Relaxed structures: TiNbGe2As2

In TiNbGe2As2, a fraction x of the Nb atoms was replaced by Ta. Every composition used one cell of 12 atoms with 2 of these sites, and the atoms and the lattice relaxed.

TiNbGe2As2 (P4mm), relaxed in LDA (VASP):
{"group": "P4mm", "cell": {"a": 3.525, "c": 7.833}, "sites": [["As", "1a", 0, 0, 0.1263], ["As", "1b", 0.5, 0.5, 0.346], ["Ge", "2c", 0, 0.5, 0.7458], ["Nb", "1a", 0, 0, 0.4785], ["Ti", "1b", 0.5, 0.5, 0.0067]]}

TiNbGe2As2 (P4mm), relaxed in r2SCAN+SOC (our DFT code):
{"group": "P4mm", "cell": {"a": 3.563, "c": 7.935}, "sites": [["As", "1a", 0, 0, 0.348], ["As", "1b", 0.5, 0.5, 0.1266], ["Ge", "2c", 0, 0.5, 0.7443], ["Nb", "1b", 0.5, 0.5, 0.4783], ["Ti", "1a", 0, 0, 0.0076]]}

TiNbGe2As2 (P4mm), relaxed in TM (VASP):
{"group": "P4mm", "cell": {"a": 3.537, "c": 7.881}, "sites": [["As", "1a", 0, 0, 0.1272], ["As", "1b", 0.5, 0.5, 0.3458], ["Ge", "2c", 0, 0.5, 0.7456], ["Nb", "1a", 0, 0, 0.4783], ["Ti", "1b", 0.5, 0.5, 0.0066]]}

TiNbGe2As2 (P4mm), relaxed in HSEsol (our DFT code):
{"group": "P4mm", "cell": {"a": 3.515, "c": 7.837}, "sites": [["As", "1a", 0, 0, 0.3458], ["As", "1b", 0.5, 0.5, 0.1279], ["Ge", "2c", 0, 0.5, 0.7448], ["Nb", "1b", 0.5, 0.5, 0.4784], ["Ti", "1a", 0, 0, 0.0075]]}

TiNbGe2As2 (P4mm), relaxed in rev-vdW-DF2 (CP2K):
{"group": "P4mm", "cell": {"a": 3.6, "c": 7.967}, "sites": [["As", "1a", 0, 0, 0.1255], ["As", "1b", 0.5, 0.5, 0.3486], ["Ge", "2c", 0, 0.5, 0.7446], ["Nb", "1a", 0, 0, 0.4781], ["Ti", "1b", 0.5, 0.5, 0.0079]]}

Ti2TaNbGe4As4 (I4mm), relaxed in PBEsol (our DFT code):
{"group": "I4mm", "cell": {"a": 5.0, "c": 15.728}, "sites": [["As", "2a", 0, 0, 0.0636], ["As", "2a", 0, 0, 0.5639], ["As", "4b", 0, 0.5, 0.1733], ["Ge", "8c", 0.25, 0.25, 0.3725], ["Nb", "2a", 0, 0, 0.7395], ["Ta", "2a", 0, 0, 0.239], ["Ti", "4b", 0, 0.5, 0.0034]]}

Ti2TaNbGe4As4 (I4mm), relaxed in LDA (VASP):
{"group": "I4mm", "cell": {"a": 4.984, "c": 15.645}, "sites": [["As", "2a", 0, 0, 0.0633], ["As", "2a", 0, 0, 0.5634], ["As", "4b", 0, 0.5, 0.1731], ["Ge", "8c", 0.2499, 0.2499, 0.3728], ["Nb", "2a", 0, 0, 0.7394], ["Ta", "2a", 0, 0, 0.2388], ["Ti", "4b", 0, 0.5, 0.0035]]}

Ti2TaNbGe4As4 (I4mm), relaxed in r2SCAN+SOC (our DFT code):
{"group": "I4mm", "cell": {"a": 5.037, "c": 15.847}, "sites": [["As", "2a", 0, 0, 0.0635], ["As", "2a", 0, 0, 0.5635], ["As", "4b", 0, 0.5, 0.1741], ["Ge", "8c", 0.2499, 0.2499, 0.3721], ["Nb", "2a", 0, 0, 0.7392], ["Ta", "2a", 0, 0, 0.2388], ["Ti", "4b", 0, 0.5, 0.0039]]}

Ti2TaNbGe4As4 (I4mm), relaxed in TM (VASP):
{"group": "I4mm", "cell": {"a": 5.001, "c": 15.743}, "sites": [["As", "2a", 0, 0, 0.0637], ["As", "2a", 0, 0, 0.5641], ["As", "4b", 0, 0.5, 0.173], ["Ge", "8c", 0.2497, 0.2497, 0.3726], ["Nb", "2a", 0, 0, 0.7394], ["Ta", "2a", 0, 0, 0.2389], ["Ti", "4b", 0, 0.5, 0.0034]]}

Ti2TaNbGe4As4 (I4mm), relaxed in HSEsol (our DFT code):
{"group": "I4mm", "cell": {"a": 4.972, "c": 15.665}, "sites": [["As", "2a", 0, 0, 0.0638], ["As", "2a", 0, 0, 0.5643], ["As", "4b", 0, 0.5, 0.1728], ["Ge", "8c", 0.25, 0.25, 0.3724], ["Nb", "2a", 0, 0, 0.7393], ["Ta", "2a", 0, 0, 0.2387], ["Ti", "4b", 0, 0.5, 0.0039]]}

Ti2TaNbGe4As4 (I4mm), relaxed in HSE06 (our DFT code):
{"group": "I4mm", "cell": {"a": 5.014, "c": 15.778}, "sites": [["As", "2a", 0, 0, 0.0639], ["As", "2a", 0, 0, 0.5643], ["As", "4b", 0, 0.5, 0.173], ["Ge", "8c", 0.25, 0.25, 0.3722], ["Nb", "2a", 0, 0, 0.7392], ["Ta", "2a", 0, 0, 0.2386], ["Ti", "4b", 0, 0.5, 0.0041]]}

Ti2TaNbGe4As4 (I4mm), relaxed in rev-vdW-DF2 (CP2K):
{"group": "I4mm", "cell": {"a": 5.091, "c": 15.916}, "sites": [["As", "2a", 0, 0, 0.0629], ["As", "2a", 0, 0, 0.563], ["As", "4b", 0, 0.5, 0.1744], ["Ge", "8c", 0.2498, 0.2498, 0.3722], ["Nb", "2a", 0, 0, 0.7391], ["Ta", "2a", 0, 0, 0.2386], ["Ti", "4b", 0, 0.5, 0.004]]}

TiTaGe2As2 (P4mm), relaxed in r2SCAN (our DFT code):
{"group": "P4mm", "cell": {"a": 3.561, "c": 7.914}, "sites": [["As", "1a", 0, 0, 0.3484], ["As", "1b", 0.5, 0.5, 0.1272], ["Ge", "2c", 0, 0.5, 0.7439], ["Ta", "1b", 0.5, 0.5, 0.4778], ["Ti", "1a", 0, 0, 0.008]]}

TiTaGe2As2 (P4mm), relaxed in PBEsol (our DFT code):
{"group": "P4mm", "cell": {"a": 3.536, "c": 7.857}, "sites": [["As", "1a", 0, 0, 0.3468], ["As", "1b", 0.5, 0.5, 0.1275], ["Ge", "2c", 0, 0.5, 0.7449], ["Ta", "1b", 0.5, 0.5, 0.4782], ["Ti", "1a", 0, 0, 0.0069]]}

TiTaGe2As2 (P4mm), relaxed in LDA (VASP):
{"group": "P4mm", "cell": {"a": 3.523, "c": 7.812}, "sites": [["As", "1a", 0, 0, 0.3466], ["As", "1b", 0.5, 0.5, 0.1268], ["Ge", "2c", 0, 0.5, 0.7454], ["Ta", "1b", 0.5, 0.5, 0.4779], ["Ti", "1a", 0, 0, 0.007]]}

TiTaGe2As2 (P4mm), relaxed in TM (VASP):
{"group": "P4mm", "cell": {"a": 3.536, "c": 7.864}, "sites": [["As", "1a", 0, 0, 0.1276], ["As", "1b", 0.5, 0.5, 0.3457], ["Ge", "2c", 0, 0.5, 0.7456], ["Ta", "1a", 0, 0, 0.4779], ["Ti", "1b", 0.5, 0.5, 0.0068]]}

TiTaGe2As2 (P4mm), relaxed in HSE06 (our DFT code):
{"group": "P4mm", "cell": {"a": 3.546, "c": 7.884}, "sites": [["As", "1a", 0, 0, 0.3456], ["As", "1b", 0.5, 0.5, 0.1286], ["Ge", "2c", 0, 0.5, 0.7446], ["Ta", "1b", 0.5, 0.5, 0.4775], ["Ti", "1a", 0, 0, 0.0084]]}
